Monoclinic LiY2RuO6 from first principles

LiY2RuO6 was modelled from LiLa2RuO6 (P21/c) by replacing La by Y.

We optimised the atoms and lattice with plane-wave r2SCAN in VASP, keeping the symmetry. We then ran the hybrid HSE06 (VASP) on the result. For comparison we relaxed it with PBEsol (VASP) and the machine-learned potential MACE-MPA-0.

Computing times, on virtual CPUs of a shared AMD EPYC server
Method | k-points | One run
r2SCAN (VASP) | 5×4×3 | 3.8 min on 16 CPUs
PBEsol (VASP) | 5×4×3 | 2.4 min on 16 CPUs
HSE06 (VASP) | 3×2×2 | 32 min on 16 CPUs
MACE-MPA-0 | n/a | under 1 s on 1 CPU
One run is the wall time to compute the 20-atom cell from scratch, at fixed geometry with those k-points, plus any analysis of its bands, orbitals and charges, which differs between methods.

The spins were started parallel, and another order may lie lower.

Property | r2SCAN | HSE06 | PBEsol | MACE-MPA-0
Band gap (eV) | 1.00 | 2.28 | 0.19 | n/a
Formation energy (eV/atom) | −2.788 | n/a | −2.576 | −2.588
Spin moment per atom (μB) | 0.30 | 0.30 | 0.30 | n/a
Volume per atom (Å³) | 11.26 | n/a | 11.06 | 11.56
Bulk modulus (GPa) | n/a | n/a | n/a | 120

In r2SCAN the valence edge is mainly O p and Ru d; the conduction edge is mainly Ru d. PBEsol+DMFT in the program w2dynamics has no result, as its self-consistent loop didn't settle.

At 0 K, MACE-MPA-0 finds no imaginary vibration in a supercell of 80 atoms.

Monoclinic, P21/c (No. 14), with a = 5.262 Å, b = 5.679 Å, c = 9.121 Å, β = 124.3°
Li 2a (0, 0, 0)
O 4e (0.141, 0.181, 0.446), 4e (0.736, 0.206, 0.062), 4e (0.373, 0.043, 0.255)
Ru 2d (1/2, 0, 1/2)
Y 4e (0.227, 0.421, 0.248)

Li has 6 O at 2.05 to 2.12 Å; Y has 8 O at 2.23 to 2.69 Å; Ru has 6 O at 1.95 to 1.96 Å.